Monoclinic Y2Sc3AlN6 from first principles

The starting structure is that of ScN (Fm-3m), with 1/6 of the Sc replaced by Al and 1/3 of the Sc replaced by Y in one ordered arrangement.

Method
Structure relaxed by PBE in a DFT program. Also run on that structure: the hybrid B3LYP. Relaxed separately: the machine-learned potential PET-OMat-S and r2SCAN.

Computing times, on virtual CPUs of a shared Intel Xeon (Granite Rapids) server
Method | k-points | One run
PBE | 5×5×5 | 61 s on 1 CPU
r2SCAN | 5×5×5 | 49 s on 1 CPU
B3LYP | 3×3×3 | 2.2 min on 1 CPU
PET-OMat-S | n/a | under 1 s on 1 CPU
One run is the wall time to compute the 12-atom cell from scratch, at fixed geometry with those k-points, plus any analysis of its bands, orbitals and charges, which differs between methods.

The B3LYP k-mesh misses a band edge, which was reached by a step of 0.65 eV along the PBE bands.

Structure
{"space_group": "C2/m (No. 12)", "abc_angstrom": [5.673, 9.706, 5.647], "angles": [90, 110.44, 90], "sites": [["N", "4i", 0.7369, 0, 0.2425], ["N", "8j", 0.2423, 0.1572, 0.2321], ["Al", "2a", 0, 0, 0], ["Sc", "2d", 0, 0.5, 0.5], ["Sc", "4g", 0, 0.3362, 0], ["Y", "4h", 0, 0.1672, 0.5]]}

Y has 6 N at 2.34 to 2.41 Å; Sc has 6 N at 2.22 to 2.32 Å; Al has 6 N at 2.16 to 2.35 Å.

Properties
Property | PBE | B3LYP | PET-OMat-S | r2SCAN
Band gap (eV) | 0.24 | 1.69 | n/a | 0.60
Formation energy (eV/atom) | −1.579 | n/a | −1.662 | −1.849
Volume per atom (Å³) | 12.14 | n/a | 12.16 | 12.01
Bulk modulus (GPa) | 183 | n/a | 182 | 197
Harmonic-mean electron mass (m_e) | n/a | n/a | n/a | 0.278
Harmonic-mean hole mass (m_e) | n/a | n/a | n/a | 0.41
Shear modulus (GPa) | 121 | n/a | 119 | 131

Stability
At 0 K, PBE finds it unstable, with imaginary vibration at the zone centre (down to 101i cm⁻¹).